Relaxed structures: YScAs

Films of YScAs with (101) faces were cut to different thicknesses. Each has the bulk's composition, and bare surfaces. Indices refer to the conventional cell of the ordered crystal (P4/nmm). The in-plane lattice was held at the bulk's, and all atoms relaxed.

The (101) surface of YScAs (P4/nmm), 3.6 Å film, relaxed in r2SCAN:
6
Lattice="8.8631 0 0 0 4.1211 0 0 0 15.8603" pbc="T T F"
As 7.54 2.061 6.372
Sc 5.814 0 6.796
Y 0.491 0 7.091
Y 3.589 2.061 8.769
Sc 7.129 2.061 9.064
As 5.403 0 9.489

The (101) surface of YScAs (P4/nmm), 3.6 Å film, relaxed in PBEsol:
6
Lattice="8.7706 0 0 0 4.0747 0 0 0 15.8603" pbc="T T F"
As 7.442 2.037 6.396
Sc 5.718 0 6.799
Y 0.477 0 7.11
Y 3.56 2.037 8.75
Sc 7.09 2.037 9.061
As 5.366 0 9.464

The (101) surface of YScAs (P4/nmm), 7.2 Å film, relaxed in r2SCAN:
12
Lattice="8.8631 0 0 0 4.1211 0 0 0 19.4671" pbc="T T F"
Y 1.594 0 6.901
Sc 6.85 0 6.911
As 8.53 2.061 7.512
As 4.217 0 7.944
Sc 5.855 2.061 8.786
Y 2.536 2.061 9.553
Y 8.494 0 9.915
Sc 5.175 0 10.681
As 6.813 2.061 11.523
As 2.5 0 11.955
Y 0.572 2.061 12.566
Sc 4.18 2.061 12.556

The (101) surface of YScAs (P4/nmm), 7.2 Å film, relaxed in PBEsol:
12
Lattice="8.7706 0 0 0 4.0747 0 0 0 19.4671" pbc="T T F"
Y 1.592 0 6.894
Sc 6.834 0 6.944
As 8.513 2.037 7.664
As 4.189 0 7.946
Sc 5.824 2.037 8.802
Y 2.513 2.037 9.525
Y 8.402 0 9.942
Sc 5.091 0 10.666
As 6.726 2.037 11.521
As 2.401 0 11.803
Sc 4.08 2.037 12.523
Y 0.552 2.037 12.573

The (101) surface of YScAs (P4/nmm), 14.4 Å film, relaxed in r2SCAN:
24
Lattice="8.8631 0 0 0 4.1211 0 0 0 26.6808" pbc="T T F"
Y 1.59 0 6.78
Sc 6.987 0 6.885
As 8.672 2.061 7.722
As 4.253 0 7.814
Sc 5.869 2.061 8.735
Y 2.552 2.061 9.388
Y 8.483 0 9.995
Sc 5.052 0 10.599
As 2.257 0 11.532
As 6.878 2.061 11.521
Sc 4.085 2.061 12.422
Y 0.668 2.061 12.959
Y 6.536 0 13.722
Sc 3.118 0 14.259
As 4.946 2.061 15.149
As 0.326 0 15.16
Sc 2.151 2.061 16.082
Y 7.584 2.061 16.686
Y 4.651 0 17.293
Sc 1.334 0 17.946
As 2.951 2.061 18.867
As 7.394 0 18.959
Sc 0.216 2.061 19.796
Y 5.614 2.061 19.901

The (101) surface of YScAs (P4/nmm), 14.4 Å film, relaxed in PBEsol:
24
Lattice="8.7706 0 0 0 4.0747 0 0 0 26.6808" pbc="T T F"
Y 1.583 0 6.83
Sc 6.905 0 6.945
As 8.587 2.037 7.814
As 4.21 0 7.87
Sc 5.832 2.037 8.795
Y 2.534 2.037 9.424
Y 8.388 0 10.035
Sc 4.996 0 10.622
As 2.234 0 11.548
As 6.798 2.037 11.543
Sc 4.043 2.037 12.427
Y 0.654 2.037 12.966
Y 6.474 0 13.715
Sc 3.086 0 14.253
As 0.33 0 15.138
As 4.894 2.037 15.133
Sc 2.132 2.037 16.059
Y 7.511 2.037 16.646
Y 4.594 0 17.256
Sc 1.296 0 17.886
As 2.918 2.037 18.811
As 7.312 0 18.867
Sc 0.223 2.037 19.736
Y 5.546 2.037 19.85
